Crystal record: BaNiBi2 (Cmcm)

The starting structure is a calculated one from the Open Quantum Materials Database.

We optimised the atoms and lattice with plane-wave PBEsol in GPAW, keeping the symmetry. We then ran the hybrid HSE06 (VASP) on the result. For comparison we relaxed it with the machine-learned potential PET-OMat-S.

Computing times, on virtual CPUs of a shared Intel Xeon server
Method | k-points | One run
PBEsol (GPAW) | 8×8×7 | 5.2 min on 8 CPUs
r2SCAN (VASP) | 8×8×7 | not given
HSE06 (VASP) | 6×6×6 | not given
PET-OMat-S | n/a | under 1 s on 1 CPU
One run is the wall time to compute the 8-atom cell from scratch, at fixed geometry with those k-points, plus any analysis of its bands, orbitals and charges, which differs between methods. HSE06 (VASP) takes its exact exchange from every second k-point along each axis.

The properties listed below are for a state with no moment on Ni. HSE06 tends to make a metal's bands too wide and its moments too large, so a GGA is often nearer to measurement. The density of states is a broadened average over interpolated bands, and can be 20% or more from the value at the Fermi level itself.

Formation energy (eV/atom): PBEsol gives −0.515, PET-OMat-S gives −0.444
Volume per atom (Å³): PBEsol gives 27.92, PET-OMat-S gives 29.55
Bulk modulus (GPa): PET-OMat-S gives 45
Density of states at E_F (states/eV per atom): PBEsol gives 0.39, HSE06 gives 0.27

It has no band gap in PBEsol, and the states at the Fermi level are mainly Ni d and Bi p. It has none in HSE06 either.

At 0 K, PET-OMat-S finds no imaginary vibration in a supercell of 16 atoms.

data_BaNiBi2
_symmetry_space_group_name_H-M 'Cmcm'
_symmetry_Int_Tables_number 63
_cell_length_a 4.906
_cell_length_b 18.322
_cell_length_c 4.969
_cell_angle_alpha 90
_cell_angle_beta 90
_cell_angle_gamma 90
loop_
_atom_site_label
_atom_site_fract_x
_atom_site_fract_y
_atom_site_fract_z
Ni1 0 0.692 0.25
Ba1 0 0.1058 0.75
Bi1 0 0.5516 0.25
Bi2 0 0.2511 0.25